Relaxed structures: Mo2CoB2

In Mo2CoB2, every Mo atom was replaced by Cr or Ta. Each began in the structure of Mo2CoB2, and the atoms and the lattice relaxed within its symmetry.

Mo2CoB2 (Immm), relaxed in r2SCAN (VASP):
{"group": "Immm", "cell": {"a": 3.157, "b": 4.543, "c": 7.083}, "sites": [["B", "4g", 0, 0.2945, 0], ["Co", "2b", 0, 0.5, 0.5], ["Mo", "4i", 0, 0, 0.2993]]}

Mo2CoB2 (Immm), relaxed in PBEsol (GPAW):
{"group": "Immm", "cell": {"a": 3.148, "b": 4.52, "c": 7.047}, "sites": [["B", "4g", 0, 0.2945, 0], ["Co", "2b", 0, 0.5, 0.5], ["Mo", "4i", 0, 0, 0.2992]]}

Cr2CoB2 (Immm), relaxed in PBEsol (GPAW):
{"group": "Immm", "cell": {"a": 3.01, "b": 4.334, "c": 6.572}, "sites": [["B", "4g", 0, 0.2992, 0], ["Co", "2b", 0, 0.5, 0.5], ["Cr", "4i", 0, 0, 0.3008]]}

Ta2CoB2 (Immm), relaxed in PBEsol (GPAW):
{"group": "Immm", "cell": {"a": 3.226, "b": 4.64, "c": 7.235}, "sites": [["B", "4g", 0, 0.2955, 0], ["Co", "2b", 0, 0.5, 0.5], ["Ta", "4i", 0, 0, 0.2923]]}

Ta2CoB2 (Immm), held on the lattice of Mo2CoB2, relaxed in r2SCAN (VASP):
{"group": "Immm", "cell": {"a": 3.157, "b": 4.543, "c": 7.083}, "sites": [["B", "4g", 0, 0.2958, 0], ["Co", "2b", 0, 0.5, 0.5], ["Ta", "4i", 0, 0, 0.2918]]}

Ta2CoB2 (Immm), held on the lattice of Mo2CoB2, relaxed in PBEsol (GPAW):
{"group": "Immm", "cell": {"a": 3.148, "b": 4.52, "c": 7.047}, "sites": [["B", "4g", 0, 0.2955, 0], ["Co", "2b", 0, 0.5, 0.5], ["Ta", "4i", 0, 0, 0.2917]]}
